Magnetic moments of Ca2MnReO6 (P21/c)

The starting structure is Materials Project mp-1106155.

VASP relaxed the atoms and the lattice in PBE+U, with PBE PAW potentials (O, Ca_pv, Mn_pv, Re), a 520 eV cutoff, Gaussian smearing of 0.05 eV, U = 3.9 eV on Mn d and 5×4×3 k-points along the computed cell's own vectors. r2SCAN was run once at that geometry, with no U, from the same starting spins. The spins are collinear and spin–orbit coupling is left out, so no moment has an orbital part. An atom's moment is the part within a sphere round it, so the atoms' moments needn't add up to the cell's. In a test, such moments on V to Ni lay typically 0.2 to 0.4 μB from measured ordered moments. In a test, a search of spin orders like the one below ended with antiparallel spins for three in four known antiferromagnets, and with parallel ones for seven in eight ferromagnets.

Computing times, on virtual CPUs of a shared Intel Xeon server
Method | k-points | Work | Runs | Total CPU time
PBE+U (VASP) | 5×4×3 | 1 cell of 20 atoms, relaxed | 7 | 3.2 h
r2SCAN (VASP) | 5×4×3 | 1 cell of 20 atoms, fixed geometry | 1 | 80 min
A total includes any relaxation, mostly from another method's geometry, and further runs for band edges, spin states, other properties or references, whose cells and meshes can differ.

In a metal, r2SCAN tends to overstate moments. The PBE+U formation energy is against the pure elements, each relaxed by the same method but with no U on Mn. It includes the fitted corrections of Wang et al. (2021) that the Materials Project uses: −0.687 eV for each O and −1.668 eV for each Mn. In a test on known compounds, such values lay typically 0.05 eV per atom from measured enthalpies, and over 0.18 in one case of ten. It doesn't show whether the crystal is stable against other compounds.

Net spin moment of the 20-atom cell: PBE+U gives 8.00 μB, r2SCAN gives 8.00 μB
Formation energy: PBE+U gives −2.666 eV/atom
Volume: PBE+U gives 12.26 Å³ per atom

In PBE+U the state given has antiparallel spins that don't cancel, and no gap or one of under 0.1 eV. Its spins started with sizes of 5 μB on Mn and 1 μB on Re. The crystal was first relaxed from a start with parallel spins, and two other patterns of signs were then tried at that geometry. The lower lay 63 meV per atom of Mn or Re below the first state, so it was relaxed in its turn and is the one given. The first had parallel spins, with a net moment of 11.99 μB for this cell. An order that wasn't tried may lie lower. The relaxation kept the symmetry of the atoms and their starting spins. Any distortions of under 0.02 Å were then averaged out.

The crystal is monoclinic, P21/c (No. 14), with a = 5.471 Å, b = 5.710 Å, c = 9.555 Å, β = 124.7°. These and the sites are of the conventional cell, and the computed one has 20 atoms.

Element | Site | Position | Spin moment in PBE+U (μB) | Spin moment in r2SCAN (μB)
O | 4e | 0.2383, 0.2827, 0.0579 | 0.01 | 0.03
O | 4e | 0.3368, 0.8129, 0.0483 | 0.00 | 0.01
O | 4e | 0.1344, 0.9631, 0.2362 | 0.00 | 0.01
Ca | 4e | 0.7315, 0.0592, 0.2468 | −0.02 | −0.01
Mn | 2d | 1/2, 0, 1/2 | 4.52 | 4.37
Re | 2a | 0, 0, 0 | −0.63 | −0.60

The measured ordered moment of Mn is 4.35 μB at 2 K (Cavichini et al., 2018; it includes the orbital moment), while PBE+U gives 4.52 μB. The measured ordered moment of Re is 0.22 μB at 2 K (Cavichini et al., 2018; it includes the orbital moment).